Relaxed structures: Y2Pt6Al

The outermost plane of Pt on both faces of a (001) film of Y2Pt6Al was replaced by Cu, Pd or Au. The film has 18 atoms in its cell. They relaxed, at the in-plane lattice that an earlier step gave it.

A (001) film of Y2Pt6Al, about 12 Å thick (on the ordered crystal's own axes), relaxed in PBEsol:
18
Lattice="5.5068 -0.0001 0 -2.7167 4.7901 0 0 0 22.755" pbc="T T F"
Pt -1.262 2.375 6.563
Pt -2.595 4.719 6.578
Pt 0.101 4.716 6.563
Y 1.487 2.342 7.57
Al 4.21 0.756 8.392
Y -1.264 3.944 9.172
Pt 0.139 1.574 10.227
Pt 2.834 1.557 10.242
Pt 1.49 3.892 10.227
Pt 1.47 0.696 12.528
Pt 4.282 0.713 12.513
Pt 2.91 3.168 12.528
Y 0.157 3.116 13.583
Al 2.907 1.514 14.363
Y -2.594 4.719 15.185
Pt -1.209 2.344 16.192
Pt 1.488 2.341 16.177
Pt 0.155 4.685 16.192

A (001) film of Y2Pt6Al, about 12 Å thick (on the ordered crystal's own axes), with Cu for the outermost Pt, relaxed in PBEsol:
18
Lattice="5.5068 -0.0001 0 -2.7167 4.7901 0 0 0 22.6291" pbc="T T F"
Cu -1.265 2.508 6.55
Cu -0.015 4.653 6.55
Cu -2.499 4.663 6.555
Y 1.477 2.348 7.697
Al 4.218 0.751 8.252
Y -1.268 3.946 9.262
Pt 2.821 1.565 10.115
Pt 0.097 1.565 10.186
Pt 1.477 3.933 10.186
Pt 1.512 0.705 12.443
Pt 2.923 3.127 12.443
Pt 4.296 0.705 12.514
Y 0.161 3.114 13.367
Al 2.899 1.519 14.377
Y -2.584 4.713 14.932
Cu -1.092 2.407 16.079
Cu 1.392 2.397 16.074
Cu 0.157 4.552 16.079

A (001) film of Y2Pt6Al, about 12 Å thick (on the ordered crystal's own axes), with Pd for the outermost Pt, relaxed in PBEsol:
18
Lattice="5.5068 -0.0001 0 -2.7167 4.7901 0 0 0 22.6291" pbc="T T F"
Pd -1.263 2.375 6.501
Pd -2.595 4.719 6.524
Pd 0.101 4.716 6.501
Y 1.484 2.343 7.561
Al 4.208 0.756 8.317
Y -1.27 3.947 9.178
Pt 0.126 1.577 10.169
Pt 2.825 1.562 10.162
Pt 1.48 3.903 10.169
Pt 1.484 0.693 12.46
Pt 4.291 0.708 12.467
Pt 2.919 3.157 12.46
Y 0.162 3.113 13.451
Al 2.908 1.514 14.312
Y -2.592 4.717 15.068
Pd -1.208 2.344 16.128
Pd 1.487 2.341 16.106
Pd 0.155 4.685 16.128

A (001) film of Y2Pt6Al, about 12 Å thick (on the ordered crystal's own axes), with Au for the outermost Pt, relaxed in PBEsol:
18
Lattice="5.5068 -0.0001 0 -2.7167 4.7901 0 0 0 22.6291" pbc="T T F"
Au -1.247 2.351 6.305
Au 0.13 4.715 6.305
Au -2.576 4.708 6.358
Y 1.491 2.339 7.647
Al 4.232 0.742 8.313
Y -1.272 3.949 9.341
Pt 2.818 1.566 10.105
Pt 0.103 1.569 10.187
Pt 1.476 3.926 10.187
Pt 1.506 0.701 12.443
Pt 2.923 3.134 12.443
Pt 4.298 0.704 12.524
Y 0.165 3.112 13.288
Al 2.884 1.528 14.316
Y -2.598 4.721 14.982
Au -1.238 2.345 16.324
Au 1.469 2.352 16.271
Au 0.139 4.71 16.324
